Monoclinic ZrTa2W3 from first principles

ZrTa2W3 was built from TiTa2W3 (P2/m; itself made from TaW by substitution) by replacing Ti by Zr.

How was it computed?
We optimised the atoms and lattice with plane-wave r2SCAN, keeping the symmetry. For comparison we relaxed it with the hybrid HSE06.

Computing times, on virtual CPUs of a shared Intel Xeon server
Method | k-points | One run
r2SCAN | 13×8×5 | 2.8 min on 1 CPU
r2SCAN+SOC | 13×8×5 | 2.8 min on 2 CPUs
HSE06 | 11×7×4 | 1.7 min on 4 CPUs
One run is the wall time to compute the 6-atom cell from scratch, at fixed geometry with those k-points, plus any analysis of its bands, orbitals and charges, which differs between methods.

The plasma energy is the unscreened one, from the bands' slopes on the Fermi surface, which was sampled on a fine grid of its own, and not on the k-mesh. It is not the plasmon's energy, which is shifted by transitions between bands. Among metals that have been measured, Drude fits to optical data mostly come within 10% of such values for simple and noble metals. They are up to about 40% lower for transition metals and their compounds, and lower still for strongly correlated ones. The mean over directions is a root mean square. Spin-orbit coupling can matter with Ta and W: in tests on metals with 5d elements, it lowered the plasma energy by 5% typically and 17% at most. The resistivity is only the part that phonons cause in a perfect, ordered crystal, by the Boltzmann equation with harmonic phonons and no thermal expansion. In tests, half of 74 compounds measured 1.1 to 2 times r2SCAN's value, or 1.2 to 2.1 times PBEsol's, in part from their defects. A quarter measured more, carbides often several times as much, and a few about a third less than was computed. Spin-orbit coupling is left out, and can matter with Ta or W: in tests with Ta, W, Re, Ir and Pt, leaving it out put the resistivity 4 to 36% low. The mean over directions is the inverse of the mean conductivity, and is near a polycrystal's value. HSE06 tends to make a metal's bands too wide and its moments too large, so a GGA is often nearer to measurement.

Where are the atoms?
The crystal is monoclinic (P2/m). Its primitive cell in fractional coordinates:
a, b, c = 2.842, 4.549, 8.042 Å; α, β, γ = 90°, 90.52°, 90°
Zr 0 0 0.5
Ta 0.6655 0 0.8375
Ta 0.3345 0 0.1625
W 0.3404 0.5 0.6723
W 0.6596 0.5 0.3277
W 0 0.5 0

What is known of its stability?
At 0 K, r2SCAN finds no imaginary vibration in a supercell of 180 atoms. In r2SCAN it is unstable against its elements.

What does the calculation predict?
Formation energy (eV/atom): r2SCAN gives 0.072, HSE06 gives 0.094
Volume per atom (Å³): r2SCAN gives 17.33, HSE06 gives 17.30
Resistivity from phonons at 300 K (mean over directions), in μΩ cm: r2SCAN gives 18.1
Drude plasma energy (mean over directions), in eV: r2SCAN gives 6.49

It has no band gap in r2SCAN, and the states at the Fermi level are mainly W d, Ta d and Zr d. It has none in HSE06 either.